Relaxed structures: Tl4MnSnF12

Biaxial strain was applied to Tl4MnSnF12 in the (0001) plane. Positive strain is tensile. Indices refer to the conventional cell of the ordered crystal (R-3m). On the cubic axes of the simpler crystal in which Mn and Sn aren't told apart, (0001) is of the type {111}. The atoms and the rest of the lattice relaxed, so that the only stress is the imposed one.

Tl4MnSnF12 (R-3m), -1% biaxial strain in the (0001) plane, spin-polarized, relaxed in r2SCAN (VASP):
{"group": "R-3m", "cell": {"a": 5.99, "c": 29.927}, "sites": [["F", "18h", 0.0228, 0.5114, 0.6281], ["F", "18h", 0.0471, 0.5236, 0.1317], ["Mn", "3b", 0, 0, 0.5], ["Sn", "3a", 0, 0, 0], ["Tl", "6c", 0, 0, 0.126], ["Tl", "6c", 0, 0, 0.3782]]}

Tl4MnSnF12 (R-3m), -1% biaxial strain in the (0001) plane, spin-polarized, relaxed in PBEsol (VASP):
{"group": "R-3m", "cell": {"a": 5.972, "c": 29.811}, "sites": [["F", "18h", 0.021, 0.5105, 0.6278], ["F", "18h", 0.0462, 0.5231, 0.1315], ["Mn", "3b", 0, 0, 0.5], ["Sn", "3a", 0, 0, 0], ["Tl", "6c", 0, 0, 0.1261], ["Tl", "6c", 0, 0, 0.3783]]}

Tl4MnSnF12 (R-3m), -0.5% biaxial strain in the (0001) plane, spin-polarized, relaxed in r2SCAN (VASP):
{"group": "R-3m", "cell": {"a": 6.02, "c": 29.766}, "sites": [["F", "18h", 0.0242, 0.5121, 0.6279], ["F", "18h", 0.0486, 0.5243, 0.1315], ["Mn", "3b", 0, 0, 0.5], ["Sn", "3a", 0, 0, 0], ["Tl", "6c", 0, 0, 0.1265], ["Tl", "6c", 0, 0, 0.3777]]}

Tl4MnSnF12 (R-3m), -0.5% biaxial strain in the (0001) plane, spin-polarized, relaxed in PBEsol (VASP):
{"group": "R-3m", "cell": {"a": 6.002, "c": 29.637}, "sites": [["F", "18h", 0.0224, 0.5112, 0.6276], ["F", "18h", 0.0476, 0.5238, 0.1313], ["Mn", "3b", 0, 0, 0.5], ["Sn", "3a", 0, 0, 0], ["Tl", "6c", 0, 0, 0.1265], ["Tl", "6c", 0, 0, 0.3778]]}

Tl4MnSnF12 (R-3m), +0.5% biaxial strain in the (0001) plane, spin-polarized, relaxed in r2SCAN (VASP):
{"group": "R-3m", "cell": {"a": 6.081, "c": 29.402}, "sites": [["F", "18h", 0.027, 0.5135, 0.6275], ["F", "18h", 0.0513, 0.5256, 0.1311], ["Mn", "3b", 0, 0, 0.5], ["Sn", "3a", 0, 0, 0], ["Tl", "6c", 0, 0, 0.1275], ["Tl", "6c", 0, 0, 0.3767]]}

Tl4MnSnF12 (R-3m), +0.5% biaxial strain in the (0001) plane, spin-polarized, relaxed in PBEsol (VASP):
{"group": "R-3m", "cell": {"a": 6.062, "c": 29.29}, "sites": [["F", "18h", 0.0251, 0.5126, 0.6272], ["F", "18h", 0.0503, 0.5252, 0.1309], ["Mn", "3b", 0, 0, 0.5], ["Sn", "3a", 0, 0, 0], ["Tl", "6c", 0, 0, 0.1275], ["Tl", "6c", 0, 0, 0.3768]]}

Tl4MnSnF12 (R-3m), +1% biaxial strain in the (0001) plane, spin-polarized, relaxed in r2SCAN (VASP):
{"group": "R-3m", "cell": {"a": 6.111, "c": 29.239}, "sites": [["F", "18h", 0.0283, 0.5142, 0.6273], ["F", "18h", 0.0526, 0.5263, 0.1309], ["Mn", "3b", 0, 0, 0.5], ["Sn", "3a", 0, 0, 0], ["Tl", "6c", 0, 0, 0.128], ["Tl", "6c", 0, 0, 0.3762]]}

Tl4MnSnF12 (R-3m), +1% biaxial strain in the (0001) plane, spin-polarized, relaxed in PBEsol (VASP):
{"group": "R-3m", "cell": {"a": 6.092, "c": 29.118}, "sites": [["F", "18h", 0.0265, 0.5132, 0.627], ["F", "18h", 0.0517, 0.5258, 0.1307], ["Mn", "3b", 0, 0, 0.5], ["Sn", "3a", 0, 0, 0], ["Tl", "6c", 0, 0, 0.128], ["Tl", "6c", 0, 0, 0.3764]]}

Tl4MnSnF12 (R-3m), +1% biaxial strain in the (0001) plane, other dimensions held, spin-polarized, relaxed in r2SCAN (VASP):
{"group": "R-3m", "cell": {"a": 6.111, "c": 29.587}, "sites": [["F", "18h", 0.0285, 0.5142, 0.6277], ["F", "18h", 0.0526, 0.5263, 0.1313], ["Mn", "3b", 0, 0, 0.5], ["Sn", "3a", 0, 0, 0], ["Tl", "6c", 0, 0, 0.1274], ["Tl", "6c", 0, 0, 0.3769]]}

Tl4MnSnF12 (R-3m), +1% biaxial strain in the (0001) plane, other dimensions held, spin-polarized, relaxed in PBEsol (VASP):
{"group": "R-3m", "cell": {"a": 6.092, "c": 29.465}, "sites": [["F", "18h", 0.0266, 0.5133, 0.6274], ["F", "18h", 0.0516, 0.5258, 0.1311], ["Mn", "3b", 0, 0, 0.5], ["Sn", "3a", 0, 0, 0], ["Tl", "6c", 0, 0, 0.1274], ["Tl", "6c", 0, 0, 0.377]]}
